Relaxed structures: MoRuSi

Superlattices of MoRuSi and TaRuSi were built with (10-10) interfaces. Each has n planes of Mo and then n of Ta, and n was varied. Indices refer to the conventional cell of the ordered crystal (P-6m2). Each stands free: its atoms and lattice relaxed, so the two kinds of layer share one in-plane lattice. The two pure crystals are given unstrained, in the same structure.

MoRuSi (P-6m2), relaxed in mBEEF (VASP):
{"group": "P-6m2", "cell": {"a": 4.121, "c": 2.776}, "sites": [["Mo", "1a", 0, 0, 0], ["Ru", "1d", "1/3", "2/3", 0.5], ["Si", "1f", "2/3", "1/3", 0.5]]}

TaMoRu2Si2 (Pmm2), 1 + 1 superlattice, relaxed in PBEsol (VASP):
{"group": "Pmm2", "cell": {"a": 2.833, "b": 4.154, "c": 7.197}, "sites": [["Mo", "1b", 0, 0.5, 0.5003], ["Ru", "1c", 0.5, 0, 0.6642], ["Ru", "1d", 0.5, 0.5, 0.1694], ["Si", "1c", 0.5, 0, 0.3367], ["Si", "1d", 0.5, 0.5, 0.8298], ["Ta", "1a", 0, 0, 0.9997]]}

TaMoRu2Si2 (Pmm2), 1 + 1 superlattice, relaxed in mBEEF (VASP):
{"group": "Pmm2", "cell": {"a": 2.826, "b": 4.137, "c": 7.167}, "sites": [["Mo", "1b", 0, 0.5, 0.4997], ["Ru", "1c", 0.5, 0, 0.6651], ["Ru", "1d", 0.5, 0.5, 0.1686], ["Si", "1c", 0.5, 0, 0.3369], ["Si", "1d", 0.5, 0.5, 0.8296], ["Ta", "1a", 0, 0, 0.0001]]}

TaMoRu2Si2 (Pmm2), 2 + 2 superlattice, relaxed in r2SCAN (VASP):
{"group": "Pmm2", "cell": {"a": 2.847, "b": 4.17, "c": 14.464}, "sites": [["Mo", "1a", 0, 0, 0.5012], ["Mo", "1b", 0, 0.5, 0.7498], ["Ru", "1c", 0.5, 0, 0.3369], ["Ru", "1c", 0.5, 0, 0.8301], ["Ru", "1d", 0.5, 0.5, 0.0815], ["Ru", "1d", 0.5, 0.5, 0.5852], ["Si", "1c", 0.5, 0, 0.1677], ["Si", "1c", 0.5, 0, 0.6658], ["Si", "1d", 0.5, 0.5, 0.42], ["Si", "1d", 0.5, 0.5, 0.9134], ["Ta", "1a", 0, 0, 0.9988], ["Ta", "1b", 0, 0.5, 0.2496]]}

TaMoRu2Si2 (Pmm2), 2 + 2 superlattice, relaxed in PBEsol (VASP):
{"group": "Pmm2", "cell": {"a": 2.829, "b": 4.153, "c": 14.414}, "sites": [["Mo", "1a", 0, 0, 0.5013], ["Mo", "1b", 0, 0.5, 0.7496], ["Ru", "1c", 0.5, 0, 0.3369], ["Ru", "1c", 0.5, 0, 0.8301], ["Ru", "1d", 0.5, 0.5, 0.0816], ["Ru", "1d", 0.5, 0.5, 0.5851], ["Si", "1c", 0.5, 0, 0.1677], ["Si", "1c", 0.5, 0, 0.6659], ["Si", "1d", 0.5, 0.5, 0.42], ["Si", "1d", 0.5, 0.5, 0.9134], ["Ta", "1a", 0, 0, 0.9986], ["Ta", "1b", 0, 0.5, 0.2498]]}

TaMoRu2Si2 (Pmm2), 2 + 2 superlattice, relaxed in mBEEF (VASP):
{"group": "Pmm2", "cell": {"a": 2.822, "b": 4.136, "c": 14.356}, "sites": [["Mo", "1a", 0, 0, 0.5011], ["Mo", "1b", 0, 0.5, 0.7498], ["Ru", "1c", 0.5, 0, 0.3366], ["Ru", "1c", 0.5, 0, 0.8304], ["Ru", "1d", 0.5, 0.5, 0.0817], ["Ru", "1d", 0.5, 0.5, 0.5851], ["Si", "1c", 0.5, 0, 0.1675], ["Si", "1c", 0.5, 0, 0.6659], ["Si", "1d", 0.5, 0.5, 0.4199], ["Si", "1d", 0.5, 0.5, 0.9136], ["Ta", "1a", 0, 0, 0.9988], ["Ta", "1b", 0, 0.5, 0.2497]]}

TaRuSi (P-6m2), relaxed in PBEsol (VASP):
{"group": "P-6m2", "cell": {"a": 4.176, "c": 2.884}, "sites": [["Ru", "1d", "1/3", "2/3", 0.5], ["Si", "1f", "2/3", "1/3", 0.5], ["Ta", "1a", 0, 0, 0]]}

TaRuSi (P-6m2), relaxed in mBEEF (VASP):
{"group": "P-6m2", "cell": {"a": 4.159, "c": 2.871}, "sites": [["Ru", "1d", "1/3", "2/3", 0.5], ["Si", "1f", "2/3", "1/3", 0.5], ["Ta", "1a", 0, 0, 0]]}
